Computed properties of La2Sb2Te3 (R-3m)

La2Sb2Te3 was derived from Bi2Sb2Te3 (R-3m) by replacing Bi by La.

We optimised the atoms and lattice with plane-wave r2SCAN+rVV10 in our DFT code, keeping the symmetry. We then ran the hybrid HSE06 (our DFT code) on the result. For comparison we relaxed it with rVV10 (our DFT code).

Computing times, on virtual CPUs of a shared AMD EPYC server
Method | k-points | One run
r2SCAN+rVV10 (our DFT code) | 9×9×9 | 58 s on 2 CPUs
r2SCAN+rVV10 (VASP) | 9×9×9 | not given
rVV10 (our DFT code) | 9×9×9 | 73 s on 1 CPU
r2SCAN+rVV10 (VASP, second run) | 9×9×9 | not given
mBEEF (VASP) | 9×9×9 | not given
HISS (our DFT code) | 5×5×5 | 45 s on 4 CPUs
HSE06 (our DFT code) | 9×9×9 | 60 s on 16 CPUs
One run is the wall time to compute the 7-atom cell from scratch, at fixed geometry with those k-points, plus any analysis of its bands, orbitals and charges, which differs between methods.

The cell's proportions changed by 26% as it relaxed. A machine-learned potential finds that this structure, once disturbed, distorts and gains at least 334 meV per atom. r2SCAN+rVV10: This metal's shear constants change too much with the k-mesh or smearing to give. HSE06 tends to make a metal's bands too wide and its moments too large, so a GGA is often nearer to measurement. The density of states is a broadened average over interpolated bands, and can be 20% or more from the value at the Fermi level itself.

Property | r2SCAN+rVV10 | HSE06 | rVV10
Formation energy (eV/atom) | −0.308 | n/a | −0.251
Volume per atom (Å³) | 32.73 | n/a | 34.66
Bulk modulus (GPa) | 27 | n/a | 30
Density of states at E_F (states/eV per atom) | 0.84 | 0.68 | 0.94
Shear modulus (GPa) | n/a | n/a | 11
Debye temperature from elasticity (K) | n/a | n/a | 137

It has no band gap in r2SCAN+rVV10, and the states at the Fermi level are mainly La d and Sb p. It has none in HSE06 either.

At 0 K, rVV10 finds no imaginary vibration at the zone centre.

The crystal is trigonal (R-3m). Its primitive cell in POSCAR format:
La2Sb2Te3
1.0
4.0751 0 0
-2.0375 -3.5291 0
0 2.3528 -15.9322
Sb Te La
2 3 2
Direct
0.7093 0.4186 0.1279
0.2907 0.5814 0.8721
0 0 0
0.5749 0.1498 0.7246
0.4251 0.8502 0.2754
0.8633 0.7266 0.59
0.1367 0.2734 0.41